Relaxed structures: Ta3WMo3

One point defect at a time was put into Ta3WMo3: Ta vacancy (site 1 of 3); Ta vacancy (site 3 of 3). The perfect cell has 28 atoms. Its lattice was held, and the atoms relaxed.

A neutral Ta vacancy (site 1 of 3) in Ta3WMo3 (R3m), 28-atom cell, relaxed in PBEsol (VASP):
{"group": "R3m", "cell": {"a": 9.002, "c": 19.453}, "sites": [["Mo", "3a", 0, 0, 0.2889], ["Mo", "3a", 0, 0, 0.428], ["Mo", "3a", 0, 0, 0.857], ["Mo", "9b", 0.0013, 0.5006, 0.856], ["Mo", "9b", 0.002, 0.501, 0.4285], ["Mo", "9b", 0.1686, 0.3372, 0.6203], ["Ta", "3a", 0, 0, 0.5698], ["Ta", "3a", 0, 0, 0.7173], ["Ta", "9b", 0.0005, 0.5003, 0.5696], ["Ta", "9b", 0.0011, 0.5006, 0.9977], ["Ta", "9b", 0.0149, 0.5075, 0.7166], ["W", "3a", 0, 0, 0.1443], ["W", "9b", 0.0008, 0.5004, 0.1437]]}

A neutral Ta vacancy (site 3 of 3) in Ta3WMo3 (R3m), 28-atom cell, relaxed in PBEsol (VASP):
{"group": "R3m", "cell": {"a": 9.002, "c": 19.453}, "sites": [["Mo", "3a", 0, 0, 0.2848], ["Mo", "3a", 0, 0, 0.4304], ["Mo", "3a", 0, 0, 0.8569], ["Mo", "9b", 0.001, 0.5005, 0.4279], ["Mo", "9b", 0.0037, 0.5018, 0.2859], ["Mo", "9b", 0.1703, 0.3406, 0.19], ["Ta", "3a", 0, 0, 0.7159], ["Ta", "3a", 0, 0, 0.9974], ["Ta", "9b", 0.0011, 0.5006, 0.9976], ["Ta", "9b", 0.1668, 0.3336, 0.903], ["Ta", "9b", 0.1669, 0.3338, 0.0515], ["W", "3a", 0, 0, 0.1441], ["W", "9b", 0.0003, 0.5002, 0.1441]]}
